Relaxed structures: MgRuFeP2

One point defect at a time was put into MgRuFeP2: Fe-on-Mg antisite; Ru vacancy. The perfect cell has 25 atoms. Its lattice was held, and the atoms relaxed.

MgRuFeP2 (I-4m2), relaxed in OFR2 (VASP):
{"group": "I-4m2", "cell": {"a": 3.912, "c": 8.994}, "sites": [["Fe", "2c", 0, 0.5, 0.25], ["Mg", "2a", 0, 0, 0], ["P", "4e", 0, 0, 0.3748], ["Ru", "2d", 0, 0.5, 0.75]]}

A neutral Fe-on-Mg antisite in MgRuFeP2 (I-4m2), 25-atom cell, spin-polarized, relaxed in r2SCAN (our DFT code) (doubtful):
{"group": "I-4", "cell": {"a": 8.75, "c": 9.018}, "sites": [["Fe", "2a", 0, 0, 0], ["Fe", "2d", 0, 0.5, 0.75], ["Fe", "8g", 0.0996, 0.801, 0.2451], ["Mg", "8g", 0.0994, 0.2979, 0.4997], ["P", "4e", 0, 0, 0.3743], ["P", "8g", 0.1004, 0.3006, 0.1236], ["P", "8g", 0.1012, 0.3012, 0.8764], ["Ru", "2c", 0, 0.5, 0.25], ["Ru", "8g", 0.0995, 0.8007, 0.7534]]}

A neutral Fe-on-Mg antisite in MgRuFeP2 (I-4m2), 25-atom cell, spin-polarized, relaxed in PBEsol (our DFT code):
{"group": "I-4", "cell": {"a": 8.742, "c": 8.967}, "sites": [["Fe", "2a", 0, 0, 0], ["Fe", "2d", 0, 0.5, 0.75], ["Fe", "8g", 0.0993, 0.8013, 0.2472], ["Mg", "8g", 0.0997, 0.2992, 0.4998], ["P", "4e", 0, 0, 0.3743], ["P", "8g", 0.1, 0.2997, 0.124], ["P", "8g", 0.1011, 0.3001, 0.8756], ["Ru", "2c", 0, 0.5, 0.25], ["Ru", "8g", 0.0992, 0.801, 0.7527]]}

A neutral Ru vacancy in MgRuFeP2 (I-4m2), 25-atom cell, relaxed in r2SCAN (our DFT code):
{"group": "I-4", "cell": {"a": 8.75, "c": 9.018}, "sites": [["Fe", "2d", 0, 0.5, 0.75], ["Fe", "8g", 0.1, 0.8017, 0.2499], ["Mg", "2a", 0, 0, 0], ["Mg", "8g", 0.0995, 0.3041, 0.493], ["P", "4e", 0, 0, 0.3744], ["P", "8g", 0.0946, 0.312, 0.135], ["P", "8g", 0.098, 0.3002, 0.8772], ["Ru", "8g", 0.1041, 0.8003, 0.7505]]}

A neutral Ru vacancy in MgRuFeP2 (I-4m2), 25-atom cell, relaxed in PBEsol (our DFT code):
{"group": "I-4", "cell": {"a": 8.742, "c": 8.967}, "sites": [["Fe", "2d", 0, 0.5, 0.75], ["Fe", "8g", 0.1001, 0.8023, 0.2496], ["Mg", "2a", 0, 0, 0], ["Mg", "8g", 0.1002, 0.3023, 0.4949], ["P", "4e", 0, 0, 0.3739], ["P", "8g", 0.0935, 0.3144, 0.1365], ["P", "8g", 0.0977, 0.3, 0.8779], ["Ru", "8g", 0.1048, 0.8002, 0.751]]}

A neutral Ru vacancy in MgRuFeP2 (I-4m2), 25-atom cell, relaxed in OFR2 (VASP):
{"group": "I-4", "cell": {"a": 8.746, "c": 8.994}, "sites": [["Fe", "2d", 0, 0.5, 0.75], ["Fe", "8g", 0.1, 0.802, 0.2499], ["Mg", "2a", 0, 0, 0], ["Mg", "8g", 0.0989, 0.3035, 0.4937], ["P", "4e", 0, 0, 0.3741], ["P", "8g", 0.0937, 0.3138, 0.1353], ["P", "8g", 0.0978, 0.2999, 0.8774], ["Ru", "8g", 0.1049, 0.8004, 0.7511]]}
